Relaxed structures: ScAlN2

One point defect at a time was put into ScAlN2: N vacancy (site 7 of 8); Sc vacancy (site 4 of 4); Al interstitial. The perfect cell has 48 atoms. Its lattice was held, and the atoms relaxed.

A neutral N vacancy (site 7 of 8) in ScAlN2 (P3m1), 48-atom cell, spin-polarized, relaxed in PBE (VASP):
{"group": "P31m", "cell": {"a": 5.769, "c": 20.942}, "sites": [["Al", "1a", 0, 0, 0.1233], ["Al", "1a", 0, 0, 0.3769], ["Al", "1a", 0, 0, 0.8798], ["Al", "2b", "1/3", "2/3", 0.1262], ["Al", "2b", "1/3", "2/3", 0.3766], ["Al", "2b", "1/3", "2/3", 0.88], ["Al", "3c", 0, 0.6665, 0.4914], ["N", "1a", 0, 0, 0.2146], ["N", "1a", 0, 0, 0.4684], ["N", "1a", 0, 0, 0.717], ["N", "2b", "1/3", "2/3", 0.2167], ["N", "2b", "1/3", "2/3", 0.4682], ["N", "2b", "1/3", "2/3", 0.7174], ["N", "2b", "1/3", "2/3", 0.971], ["N", "3c", 0, 0.6612, 0.1016], ["N", "3c", 0, 0.6646, 0.8558], ["N", "3c", 0, 0.6664, 0.5823], ["N", "3c", 0, 0.6671, 0.352], ["Sc", "1a", 0, 0, 0.6142], ["Sc", "2b", "1/3", "2/3", 0.6144], ["Sc", "3c", 0, 0.6669, 0.7515], ["Sc", "3c", 0, 0.668, 0.2479], ["Sc", "3c", 0, 0.6796, 0.9998]]}

A neutral Sc vacancy (site 4 of 4) in ScAlN2 (P3m1), 48-atom cell, spin-polarized, relaxed in PBE (VASP):
{"group": "P31m", "cell": {"a": 5.769, "c": 20.942}, "sites": [["Al", "1a", 0, 0, 0.4918], ["Al", "2b", "1/3", "2/3", 0.4916], ["Al", "3c", 0, 0.3251, 0.8782], ["Al", "3c", 0, 0.3336, 0.3773], ["Al", "3c", 0, 0.339, 0.1265], ["N", "1a", 0, 0, 0.1133], ["N", "1a", 0, 0, 0.3528], ["N", "1a", 0, 0, 0.5822], ["N", "1a", 0, 0, 0.8505], ["N", "2b", "1/3", "2/3", 0.1036], ["N", "2b", "1/3", "2/3", 0.3521], ["N", "2b", "1/3", "2/3", 0.5817], ["N", "2b", "1/3", "2/3", 0.8542], ["N", "3c", 0, 0.3308, 0.9678], ["N", "3c", 0, 0.3322, 0.2175], ["N", "3c", 0, 0.3333, 0.4682], ["N", "3c", 0, 0.3355, 0.7159], ["Sc", "1a", 0, 0, 0.25], ["Sc", "1a", 0, 0, 0.7485], ["Sc", "2b", "1/3", "2/3", 0.249], ["Sc", "2b", "1/3", "2/3", 0.7509], ["Sc", "2b", "1/3", "2/3", 0.9993], ["Sc", "3c", 0, 0.3341, 0.614]]}

A neutral Al interstitial in ScAlN2 (P3m1), 48-atom cell, spin-polarized, relaxed in PBE (VASP):
49
Lattice="0 4.9963 2.8846 0 -4.9963 2.8846 20.9419 0 0" pbc="T T T"
N 10.056 0.004 0.009
Al 18.336 -0.003 0.006
Al 7.009 -2.472 1.527
N 7.476 0.261 1.65
Sc 0.01 -3.371 1.948
Al 10.362 -3.284 1.913
N 12.252 -3.254 1.936
Al 10.537 -0.003 1.89
N 12.392 -0.003 1.913
Sc 15.734 0.027 1.925
N 17.878 -0.017 1.94
Sc 20.748 -0.041 1.946
Sc 15.734 3.334 1.946
N 17.878 3.305 1.948
Sc 4.442 -3.384 1.975
N 1.922 -0.068 1.955
Sc 5.264 -0.132 1.968
Sc 5.259 3.227 1.992
N 1.918 3.258 1.982
Sc 20.746 3.291 1.952
Al 8.289 1.603 2.529
N 7.45 3.209 2.551
Al 2.518 1.587 2.785
N 4.391 1.553 2.791
N 10.137 1.709 2.782
N 15.054 -4.983 2.888
N 20.201 -4.991 2.884
Sc 12.942 -4.935 2.857
N 15.136 -1.657 2.889
Al 18.323 -1.709 2.892
N 20.196 -1.746 2.886
Sc 13.042 -1.645 2.86
N 9.838 -1.542 2.918
Al 18.342 1.64 2.927
Sc 12.886 1.706 2.885
N 15.013 1.677 2.891
Al 8.144 4.903 2.909
Al 2.483 -1.612 3.006
N 4.319 -1.629 3.044
N 20.205 1.625 2.958
Al 2.526 4.805 2.993
N 4.407 4.815 2.988
Al 7.963 -0.888 3.21
N 7.765 0.81 4.227
Al 10.528 -1.601 4.761
N 12.388 -1.608 4.755
N 2.18 1.592 4.84
N 17.829 1.638 4.82
Sc 15.729 1.662 4.798
